Relaxed structures: TaSbO5

In TaSbO5, one O atom in 20 (next to 2 Sb) was replaced by N or F. All runs used one cell of 28 atoms, in which the atoms and the lattice relaxed.

N substituting for O (next to 2 Sb) in TaSbO5 (Pm), 1 in 20, spin-polarized, relaxed in PBEsol:
28
Lattice="0 7.6536 0 -2.1054 3.8268 6.5544 7.7332 -3.8268 -0.1316" pbc="T T T"
O 4.839 0.07 0.719
O 4.839 3.757 0.719
O 0.985 0.119 0.781
O 0.985 3.707 0.781
O 6.665 -1.913 1.08
Sb 6.78 -0.019 1.206
Sb 6.78 3.845 1.206
O 2.932 5.74 1.171
Sb 2.917 0.004 1.257
Sb 2.917 3.823 1.257
O 2.972 1.913 1.472
N -0.468 5.74 1.743
O 6.669 -0.159 3.162
O 2.877 3.907 3.208
O 6.669 3.986 3.162
O 2.877 7.573 3.208
O 2.575 1.913 5.112
Ta -1.141 3.823 5.147
Ta 2.733 3.834 5.062
O -1.318 5.74 5.099
Ta 2.733 7.646 5.062
Ta -1.141 7.657 5.147
O 2.589 5.74 5.169
O -1.252 9.567 5.35
O 4.626 3.858 5.632
O 4.626 7.622 5.632
O 0.762 3.866 5.688
O 0.762 7.614 5.688

F substituting for O (next to 2 Sb) in TaSbO5 (Pm), 1 in 20, relaxed in PBEsol:
28
Lattice="0 7.7367 0 -1.9774 3.8684 6.5167 7.7486 -3.8684 0.024" pbc="T T T"
O 0.946 4 0.817
O 0.946 7.605 0.817
O 4.861 0.055 0.871
O 4.861 3.814 0.871
F 6.739 1.934 1.153
Sb 6.784 -0.089 1.325
Sb 2.893 -0.001 1.345
O 2.789 1.934 1.284
Sb 2.893 3.869 1.345
Sb 6.784 3.957 1.325
O 3.012 5.803 1.422
O 6.867 -1.934 1.72
O -0.973 4.123 3.238
O -0.973 7.482 3.238
O 2.871 0.06 3.31
O 2.871 3.808 3.31
O -1.056 9.671 5.016
Ta -0.995 3.883 5.094
Ta -0.995 7.723 5.094
Ta 2.858 3.864 5.152
O 2.881 5.803 5.228
Ta 2.858 7.741 5.152
O 2.893 1.934 5.329
O -1.023 5.803 5.35
O 0.917 3.841 5.661
O 4.812 3.84 5.708
O 0.917 7.764 5.661
O 4.812 7.765 5.708
